Relaxed structures: Ga9Al17PbP18As9

A second Pb atom was put on Al sites at different distances from the first, in Pb-doped GaAl2P2As. All runs used one cell of 54 atoms, in which the atoms and the lattice relaxed.

Ga9Al17PbP18As9 (Imm2), spin-polarized, relaxed in PBEsol:
{"group": "Imm2", "cell": {"a": 11.76, "b": 11.794, "c": 16.686}, "sites": [["Al", "2b", 0, 0.5, 0.3293], ["Al", "4c", 0.1646, 0, 0.5051], ["Al", "4c", 0.1669, 0, 0.829], ["Al", "4d", 0, 0.162, 0.0041], ["Al", "4d", 0, 0.1663, 0.33], ["Al", "8e", 0.1668, 0.3335, 0.504], ["Al", "8e", 0.167, 0.3304, 0.8274], ["As", "2a", 0, 0, 0.4173], ["As", "4c", 0.1837, 0.5, 0.907], ["As", "4d", 0, 0.3334, 0.4167], ["As", "8e", 0.1664, 0.1663, 0.9166], ["Ga", "2b", 0, 0.5, 0.6663], ["Ga", "4c", 0.1671, 0, 0.1673], ["Ga", "4d", 0, 0.1663, 0.6661], ["Ga", "8e", 0.1682, 0.3314, 0.1686], ["P", "2a", 0, 0, 0.0867], ["P", "2a", 0, 0, 0.7476], ["P", "4c", 0.1664, 0.5, 0.2475], ["P", "4c", 0.1669, 0.5, 0.5853], ["P", "4d", 0, 0.3158, 0.0932], ["P", "4d", 0, 0.3329, 0.7471], ["P", "8e", 0.1666, 0.1661, 0.2486], ["P", "8e", 0.1673, 0.1669, 0.5854], ["Pb", "2b", 0, 0.5, 0.0035]]}

Ga9Al17PbP18As9 (Imm2), spin-polarized, relaxed in r2SCAN:
{"group": "Imm2", "cell": {"a": 11.783, "b": 11.818, "c": 16.708}, "sites": [["Al", "2b", 0, 0.5, 0.3294], ["Al", "4c", 0.1647, 0, 0.5045], ["Al", "4c", 0.1669, 0, 0.8291], ["Al", "4d", 0, 0.1619, 0.0039], ["Al", "4d", 0, 0.1665, 0.3301], ["Al", "8e", 0.1669, 0.3335, 0.5037], ["Al", "8e", 0.167, 0.3308, 0.8277], ["As", "2a", 0, 0, 0.4172], ["As", "4c", 0.183, 0.5, 0.9072], ["As", "4d", 0, 0.3335, 0.4166], ["As", "8e", 0.1663, 0.1663, 0.9165], ["Ga", "2b", 0, 0.5, 0.6663], ["Ga", "4c", 0.1671, 0, 0.1672], ["Ga", "4d", 0, 0.1664, 0.6661], ["Ga", "8e", 0.1682, 0.3311, 0.1686], ["P", "2a", 0, 0, 0.0862], ["P", "2a", 0, 0, 0.7478], ["P", "4c", 0.1663, 0.5, 0.2477], ["P", "4c", 0.1669, 0.5, 0.585], ["P", "4d", 0, 0.3143, 0.0935], ["P", "4d", 0, 0.3329, 0.7474], ["P", "8e", 0.1668, 0.1661, 0.2489], ["P", "8e", 0.1673, 0.1668, 0.585], ["Pb", "2b", 0, 0.5, 0.0046]]}

Ga9Al16Pb2P18As9 (Cm), close pair, relaxed in PBEsol:
{"group": "Cm", "cell": {"a": 20.467, "b": 11.869, "c": 11.788, "beta": 124.96}, "sites": [["Al", "2a", 0.1624, 0.5, 0.3299], ["Al", "2a", 0.1627, 0.5, 0.6639], ["Al", "2a", 0.1628, 0.5, 0.9964], ["Al", "2a", 0.3422, 0, 0.0078], ["Al", "4b", 0.1591, 0.1729, 0.3252], ["Al", "4b", 0.1607, 0.1712, 0.9926], ["Al", "4b", 0.1615, 0.1703, 0.6626], ["Al", "4b", 0.3378, 0.3378, 0.3385], ["Al", "4b", 0.3378, 0.3377, 0.6715], ["Al", "4b", 0.3379, 0.3337, 0.005], ["As", "2a", 0.2323, 0, 0.3935], ["As", "2a", 0.2372, 0, 0.0435], ["As", "2a", 0.2404, 0, 0.7615], ["As", "4b", 0.2502, 0.3342, 0.4177], ["As", "4b", 0.2505, 0.3341, 0.7511], ["As", "4b", 0.2505, 0.3339, 0.0847], ["Ga", "2a", 0.0006, 0, 0.0006], ["Ga", "2a", 0.0007, 0, 0.3336], ["Ga", "2a", 0.0013, 0, 0.6676], ["Ga", "4b", 0.0017, 0.3322, 0.0033], ["Ga", "4b", 0.0021, 0.3314, 0.3356], ["Ga", "4b", 0.0029, 0.3309, 0.6704], ["P", "2a", 0.0807, 0.5, 0.7484], ["P", "2a", 0.0809, 0.5, 0.4157], ["P", "2a", 0.0811, 0.5, 0.0817], ["P", "2a", 0.4191, 0.5, 0.0859], ["P", "2a", 0.4199, 0.5, 0.42], ["P", "2a", 0.42, 0.5, 0.753], ["P", "4b", 0.0811, 0.167, 0.0807], ["P", "4b", 0.0814, 0.1673, 0.7479], ["P", "4b", 0.0817, 0.1663, 0.4156], ["P", "4b", 0.4197, 0.1677, 0.0877], ["P", "4b", 0.4254, 0.1821, 0.7597], ["P", "4b", 0.4257, 0.1831, 0.4275], ["Pb", "2a", 0.3343, 0, 0.6697], ["Pb", "2a", 0.3357, 0, 0.3231]]}

Ga9Al16Pb2P18As9 (Imm2), middle pair, spin-polarized, relaxed in PBEsol:
{"group": "Imm2", "cell": {"a": 11.829, "b": 11.83, "c": 16.781}, "sites": [["Al", "4c", 0.1626, 0, 0.8378], ["Al", "4c", 0.1641, 0, 0.1623], ["Al", "4d", 0, 0.1625, 0.6622], ["Al", "4d", 0, 0.1641, 0.3377], ["Al", "8e", 0.1671, 0.3303, 0.8393], ["Al", "8e", 0.1697, 0.3329, 0.1607], ["As", "2a", 0, 0, 0.25], ["As", "4c", 0.1839, 0.5, 0.7599], ["As", "4d", 0, 0.316, 0.2401], ["As", "8e", 0.166, 0.166, 0.75], ["Ga", "2b", 0, 0.5, 0], ["Ga", "4c", 0.1667, 0, 0.4989], ["Ga", "4d", 0, 0.1667, 0.0011], ["Ga", "8e", 0.17, 0.33, 0.5], ["P", "2a", 0, 0, 0.5798], ["P", "2a", 0, 0, 0.9202], ["P", "4c", 0.1673, 0.5, 0.0806], ["P", "4c", 0.1834, 0.5, 0.4268], ["P", "4d", 0, 0.3164, 0.5732], ["P", "4d", 0, 0.3327, 0.9194], ["P", "8e", 0.1668, 0.1668, 0.4182], ["P", "8e", 0.1668, 0.1668, 0.0818], ["Pb", "2b", 0, 0.5, 0.336], ["Pb", "2b", 0, 0.5, 0.6638]]}

Ga9Al16Pb2P18As9 (Imm2), middle pair, spin-polarized, relaxed in r2SCAN:
{"group": "Imm2", "cell": {"a": 11.857, "b": 11.857, "c": 16.803}, "sites": [["Al", "4c", 0.1624, 0, 0.8377], ["Al", "4c", 0.1644, 0, 0.1629], ["Al", "4d", 0, 0.1624, 0.6624], ["Al", "4d", 0, 0.1644, 0.3371], ["Al", "8e", 0.1671, 0.3306, 0.8389], ["Al", "8e", 0.1694, 0.3329, 0.1611], ["As", "2a", 0, 0, 0.25], ["As", "4c", 0.1829, 0.5, 0.7596], ["As", "4d", 0, 0.3169, 0.2404], ["As", "8e", 0.1661, 0.1661, 0.75], ["Ga", "2b", 0, 0.5, 0], ["Ga", "4c", 0.1668, 0, 0.499], ["Ga", "4d", 0, 0.1668, 0.0011], ["Ga", "8e", 0.1704, 0.3296, 0.5], ["P", "2a", 0, 0, 0.5802], ["P", "2a", 0, 0, 0.9198], ["P", "4c", 0.1672, 0.5, 0.081], ["P", "4c", 0.1851, 0.5, 0.4273], ["P", "4d", 0, 0.3149, 0.5726], ["P", "4d", 0, 0.3328, 0.919], ["P", "8e", 0.1668, 0.1669, 0.0823], ["P", "8e", 0.1669, 0.1668, 0.4177], ["Pb", "2b", 0, 0.5, 0.3375], ["Pb", "2b", 0, 0.5, 0.6624]]}

Ga9Al16Pb2P18As9 (Cm), far pair, relaxed in PBEsol:
{"group": "Cm", "cell": {"a": 20.445, "b": 11.87, "c": 11.803, "beta": 125.0}, "sites": [["Al", "2a", 0.1617, 0.5, 0.6618], ["Al", "2a", 0.1621, 0.5, 0.3328], ["Al", "2a", 0.3385, 0, 0.0024], ["Al", "2a", 0.339, 0, 0.6762], ["Al", "4b", 0.1608, 0.1685, 0.3284], ["Al", "4b", 0.161, 0.1618, 0.9892], ["Al", "4b", 0.1631, 0.1664, 0.6614], ["Al", "4b", 0.3367, 0.3334, 0.6698], ["Al", "4b", 0.338, 0.3318, 0.005], ["Al", "4b", 0.3418, 0.3333, 0.3414], ["As", "2a", 0.2498, 0.5, 0.5851], ["As", "2a", 0.2556, 0.5, 0.9131], ["As", "2a", 0.262, 0.5, 0.282], ["As", "4b", 0.2397, 0.1895, 0.236], ["As", "4b", 0.2508, 0.1657, 0.9153], ["As", "4b", 0.2509, 0.1657, 0.5821], ["Ga", "2a", 0.001, 0, 0.3331], ["Ga", "2a", 0.4991, 0.5, 0.999], ["Ga", "2a", 0.4993, 0.5, 0.6644], ["Ga", "4b", 0.0005, 0.3297, 0.6662], ["Ga", "4b", 0.0012, 0.3336, 0.3336], ["Ga", "4b", 0.498, 0.1701, 0.9999], ["P", "2a", 0.0797, 0, 0.9118], ["P", "2a", 0.0818, 0, 0.5807], ["P", "2a", 0.0822, 0, 0.2469], ["P", "2a", 0.421, 0, 0.9212], ["P", "2a", 0.4237, 0, 0.2467], ["P", "2a", 0.4297, 0, 0.6136], ["P", "4b", 0.0738, 0.3137, 0.9067], ["P", "4b", 0.0812, 0.3338, 0.2473], ["P", "4b", 0.0819, 0.3329, 0.5813], ["P", "4b", 0.4174, 0.3345, 0.9176], ["P", "4b", 0.4188, 0.3333, 0.5854], ["P", "4b", 0.4205, 0.333, 0.2523], ["Pb", "2a", 0.1603, 0.5, 0.0031], ["Pb", "2a", 0.3313, 0, 0.3381]]}

Ga9Al16Pb2P18As9 (Cm), far pair, relaxed in r2SCAN:
{"group": "Cm", "cell": {"a": 20.497, "b": 11.885, "c": 11.838, "beta": 125.04}, "sites": [["Al", "2a", 0.1621, 0.5, 0.6617], ["Al", "2a", 0.1627, 0.5, 0.3333], ["Al", "2a", 0.3381, 0, 0.0017], ["Al", "2a", 0.3388, 0, 0.6762], ["Al", "4b", 0.1613, 0.1684, 0.3286], ["Al", "4b", 0.1613, 0.1619, 0.9903], ["Al", "4b", 0.1632, 0.1665, 0.6618], ["Al", "4b", 0.3367, 0.3333, 0.6698], ["Al", "4b", 0.3378, 0.3318, 0.0046], ["Al", "4b", 0.3407, 0.3335, 0.3406], ["As", "2a", 0.2499, 0.5, 0.585], ["As", "2a", 0.2558, 0.5, 0.9123], ["As", "2a", 0.2613, 0.5, 0.2805], ["As", "4b", 0.2399, 0.1883, 0.2365], ["As", "4b", 0.2505, 0.1658, 0.9155], ["As", "4b", 0.2508, 0.1657, 0.5822], ["Ga", "2a", 0.0007, 0, 0.333], ["Ga", "2a", 0.4993, 0.5, 0.6645], ["Ga", "2a", 0.4993, 0.5, 0.9993], ["Ga", "4b", 0.0005, 0.3295, 0.6667], ["Ga", "4b", 0.0014, 0.3333, 0.3333], ["Ga", "4b", 0.4981, 0.1701, 0], ["P", "2a", 0.0801, 0, 0.9123], ["P", "2a", 0.0819, 0, 0.5809], ["P", "2a", 0.0823, 0, 0.2474], ["P", "2a", 0.4205, 0, 0.9207], ["P", "2a", 0.4243, 0, 0.2449], ["P", "2a", 0.4301, 0, 0.616], ["P", "4b", 0.0736, 0.3127, 0.9066], ["P", "4b", 0.0817, 0.3337, 0.2478], ["P", "4b", 0.0819, 0.333, 0.5814], ["P", "4b", 0.4172, 0.3344, 0.9176], ["P", "4b", 0.4183, 0.3332, 0.5845], ["P", "4b", 0.4197, 0.3329, 0.2519], ["Pb", "2a", 0.16, 0.5, 0.0013], ["Pb", "2a", 0.3332, 0, 0.3394]]}
